Relaxed structures: CdZnSeTe

In CdZnSeTe, every Zn atom was replaced by Sn or Hg. Each began in the structure of CdZnSeTe, and the atoms and the lattice relaxed within its symmetry.

CdZnSeTe (R3m), relaxed in PBEsol (VASP):
{"group": "R3m", "cell": {"a": 4.3, "c": 21.027}, "sites": [["Cd", "3a", 0, 0, 0.0038], ["Se", "3a", 0, 0, 0.3799], ["Te", "3a", 0, 0, 0.8705], ["Zn", "3a", 0, 0, 0.4958]]}

CdZnSeTe (R3m), relaxed in LDA (GPAW):
{"group": "R3m", "cell": {"a": 4.235, "c": 20.721}, "sites": [["Cd", "3a", 0, 0, 0.0036], ["Se", "3a", 0, 0, 0.3799], ["Te", "3a", 0, 0, 0.8705], ["Zn", "3a", 0, 0, 0.496]]}

CdZnSeTe (R3m), relaxed in WC (SIESTA):
{"group": "R3m", "cell": {"a": 4.339, "c": 21.161}, "sites": [["Cd", "3a", 0, 0, 0.9958], ["Se", "3a", 0, 0, 0.6208], ["Te", "3a", 0, 0, 0.129], ["Zn", "3a", 0, 0, 0.5043]]}

CdSnSeTe (R3m), unstable to distortion according to a learned potential, relaxed in PBEsol (VASP):
{"group": "R3m", "cell": {"a": 4.29, "c": 26.135}, "sites": [["Cd", "3a", 0, 0, 0.0018], ["Se", "3a", 0, 0, 0.366], ["Sn", "3a", 0, 0, 0.493], ["Te", "3a", 0, 0, 0.8892]]}

CdSnSeTe (R3m), unstable to distortion according to a learned potential, relaxed in LDA (GPAW):
{"group": "R3m", "cell": {"a": 4.226, "c": 25.734}, "sites": [["Cd", "3a", 0, 0, 0.9984], ["Se", "3a", 0, 0, 0.634], ["Sn", "3a", 0, 0, 0.5073], ["Te", "3a", 0, 0, 0.1102]]}

CdSnSeTe (R3m), unstable to distortion according to a learned potential, relaxed in WC (SIESTA):
{"group": "R3m", "cell": {"a": 4.321, "c": 26.151}, "sites": [["Cd", "3a", 0, 0, 0.0016], ["Se", "3a", 0, 0, 0.3672], ["Sn", "3a", 0, 0, 0.4922], ["Te", "3a", 0, 0, 0.889]]}

CdHgSeTe (R3m), relaxed in LDA (GPAW):
{"group": "R3m", "cell": {"a": 4.404, "c": 21.537}, "sites": [["Cd", "3a", 0, 0, 0.9947], ["Hg", "3a", 0, 0, 0.5048], ["Se", "3a", 0, 0, 0.627], ["Te", "3a", 0, 0, 0.1235]]}

CdHgSeTe (R3m), relaxed in WC (SIESTA):
{"group": "R3m", "cell": {"a": 4.504, "c": 21.962}, "sites": [["Cd", "3a", 0, 0, 0.0056], ["Hg", "3a", 0, 0, 0.4951], ["Se", "3a", 0, 0, 0.373], ["Te", "3a", 0, 0, 0.8764]]}

CdSnSeTe (R3m), held on the lattice of CdZnSeTe, relaxed in PBEsol (VASP) (doubtful: a control may not isolate what it is meant to, or may not be quite as described):
{"group": "R3m", "cell": {"a": 4.3, "c": 21.025}, "sites": [["Cd", "3a", 0, 0, 0.0487], ["Se", "3a", 0, 0, 0.3305], ["Sn", "3a", 0, 0, 0.4811], ["Te", "3a", 0, 0, 0.8898]]}

CdSnSeTe (R3m), held on the lattice of CdZnSeTe, relaxed in LDA (GPAW) (doubtful: a control may not isolate what it is meant to, or may not be quite as described):
{"group": "R3m", "cell": {"a": 4.235, "c": 20.718}, "sites": [["Cd", "3a", 0, 0, 0.0505], ["Se", "3a", 0, 0, 0.3296], ["Sn", "3a", 0, 0, 0.4801], ["Te", "3a", 0, 0, 0.8899]]}

CdSnSeTe (R3m), held on the lattice of CdZnSeTe, relaxed in WC (SIESTA) (doubtful: a control may not isolate what it is meant to, or may not be quite as described):
{"group": "R3m", "cell": {"a": 4.339, "c": 21.161}, "sites": [["Cd", "3a", 0, 0, 0.0488], ["Se", "3a", 0, 0, 0.3309], ["Sn", "3a", 0, 0, 0.4808], ["Te", "3a", 0, 0, 0.8895]]}
